Relaxed structures: BaCO3

In BaCO3, every Ba atom was replaced by Ca, Eu or Pb. Each began in the structure of BaCO3, and the atoms and the lattice relaxed within its symmetry.

CaCO3 (R3m), unstable to distortion according to a learned potential, relaxed in PBE (VASP):
{"group": "R3m", "cell": {"a": 5.021, "c": 8.204}, "sites": [["C", "3a", 0, 0, 0.4713], ["Ca", "3a", 0, 0, 0.0169], ["O", "9b", 0.0357, 0.5179, 0.1333]]}

EuCO3 (R3m), spin-polarized, relaxed in PBE (VASP):
{"group": "R3m", "cell": {"a": 5.147, "c": 8.64}, "sites": [["C", "3a", 0, 0, 0.4689], ["Eu", "3a", 0, 0, 0.0226], ["O", "9b", 0.0419, 0.5209, 0.1322]]}

PbCO3 (R3m), relaxed in PBE (VASP):
{"group": "R3m", "cell": {"a": 5.246, "c": 8.776}, "sites": [["C", "3a", 0, 0, 0.4716], ["O", "9b", 0.0471, 0.5236, 0.1336], ["Pb", "3a", 0, 0, 0.0154]]}

EuCO3 (R3m), held on the lattice of BaCO3, spin-polarized, relaxed in PBE (VASP):
{"group": "R3m", "cell": {"a": 5.395, "c": 9.442}, "sites": [["C", "3a", 0, 0, 0.4745], ["Eu", "3a", 0, 0, 0.9983], ["O", "9b", 0.054, 0.527, 0.1384]]}
